Computed properties of Rb2K2Ag2AsP (Pm)

Rb2K2Ag2AsP was derived from RbKAgP (P21/m) by replacing 50% of the P by As in an ordered pattern.

Structure relaxed by HSE06 in our DFT code. Relaxed separately: r2SCAN (our DFT code), the machine-learned potential PET-MAD-S 1.6 and r2SCAN+rVV10 (our DFT code).

Computing times, on virtual CPUs of a shared AMD EPYC server
Method | k-points | One run
HSE06 (our DFT code) | 5×5×4 | 68 s on 4 CPUs
r2SCAN (our DFT code) | 5×5×4 | 78 s on 1 CPU
r2SCAN+rVV10 (our DFT code) | 5×5×4 | 53 s on 1 CPU
DD-RSH-CAM (our DFT code) | 3×3×3 | 85 s on 1 CPU
PET-MAD-S 1.6 | n/a | under 1 s on 1 CPU
One run is the wall time to compute the 8-atom cell from scratch, at fixed geometry with those k-points, plus any analysis of its bands, orbitals and charges, which differs between methods. One run of DD-RSH-CAM (our DFT code) leaves out the run for its permittivity.

The formation energy's elemental references include orthorhombic P.

Property | Method and value
Band gap (eV) | HSE06 gives 1.80, r2SCAN gives 1.47, r2SCAN+rVV10 gives 1.45
Formation energy (eV/atom) | HSE06 gives −0.393, r2SCAN gives −0.458, PET-MAD-S 1.6 gives −0.463, r2SCAN+rVV10 gives −0.448
Volume per atom (Å³) | HSE06 gives 31.21, r2SCAN gives 30.52, PET-MAD-S 1.6 gives 30.50, r2SCAN+rVV10 gives 29.69
Bulk modulus (GPa) | PET-MAD-S 1.6 gives 23
Harmonic-mean electron mass (m_e) | r2SCAN gives 0.416, r2SCAN+rVV10 gives 0.394
Shear modulus (GPa) | PET-MAD-S 1.6 gives 11
Debye temperature from elasticity (K) | PET-MAD-S 1.6 gives 180

N12 in the program VASP disagrees on the formation energy, giving −0.218 eV/atom.

At 0 K, HSE06 finds no imaginary vibration at the zone centre.

Monoclinic, Pm (No. 6), with a = 6.368 Å, b = 6.138 Å, c = 6.601 Å, β = 104.6°
As 1b (0.237, 1/2, 0.259)
P 1a (0.763, 0, 0.742)
K 1b (0.810, 1/2, 0.485), 1a (0.191, 0, 0.523)
Rb 1b (0.464, 1/2, 0.815), 1a (0.543, 0, 0.189)
Ag 2c (0.996, 0.247, 0.994)